Relaxed structures: NiCu2

The outermost plane of Cu on both faces of a (111) film of NiCu2 was replaced by V, Ta or Pt. The film has 12 atoms in its cell. They relaxed, at the in-plane lattice that an earlier step gave it.

A (111) film of NiCu2, about 13 Å thick, relaxed in PBE (VASP):
12
Lattice="3.8889 0 0 -1.9445 3.3679 0 0 0 24.0995" pbc="T T F"
Cu 0 0 6.805
Ni 0 2.245 7.231
Cu 1.944 1.123 8.084
Cu 0 2.245 9.632
Ni 1.944 1.123 10.47
Cu 0 0 11.243
Cu 1.944 1.123 12.856
Ni 0 0 13.629
Cu 0 2.245 14.468
Cu 0 0 16.016
Ni 0 2.245 16.869
Cu 1.944 1.123 17.294

A (111) film of NiCu2, about 13 Å thick, with V for the outermost Cu, spin-polarized, relaxed in PBE (VASP):
12
Lattice="3.8889 0 0 -1.9445 3.3679 0 0 0 23.5555" pbc="T T F"
V 0 0 6.328
Ni 0 2.245 6.916
Cu 1.944 1.123 7.851
Cu 0 2.245 9.343
Ni 1.944 1.123 10.217
Cu 0 0 10.956
Cu 1.944 1.123 12.6
Ni 0 0 13.338
Cu 0 2.245 14.213
Cu 0 0 15.705
Ni 0 2.245 16.64
V 1.944 1.123 17.227

A (111) film of NiCu2, about 13 Å thick, with Ta for the outermost Cu, spin-polarized, relaxed in PBE (VASP):
12
Lattice="3.8889 0 0 -1.9445 3.3679 0 0 0 23.5555" pbc="T T F"
Ta 0 0 6.118
Ni 0 2.245 6.919
Cu 1.944 1.123 7.851
Cu 0 2.245 9.349
Ni 1.944 1.123 10.208
Cu 0 0 10.965
Cu 1.944 1.123 12.59
Ni 0 0 13.348
Cu 0 2.245 14.207
Cu 0 0 15.705
Ni 0 2.245 16.637
Ta 1.944 1.123 17.438

A (111) film of NiCu2, about 13 Å thick, with Pt for the outermost Cu, spin-polarized, relaxed in PBE (VASP):
12
Lattice="3.8889 0 0 -1.9445 3.3679 0 0 0 23.5555" pbc="T T F"
Pt 0 0 6.272
Ni 0 2.245 6.922
Cu 1.944 1.123 7.824
Cu 0 2.245 9.362
Ni 1.944 1.123 10.214
Cu 0 0 10.953
Cu 1.944 1.123 12.602
Ni 0 0 13.341
Cu 0 2.245 14.193
Cu 0 0 15.732
Ni 0 2.245 16.634
Pt 1.944 1.123 17.283
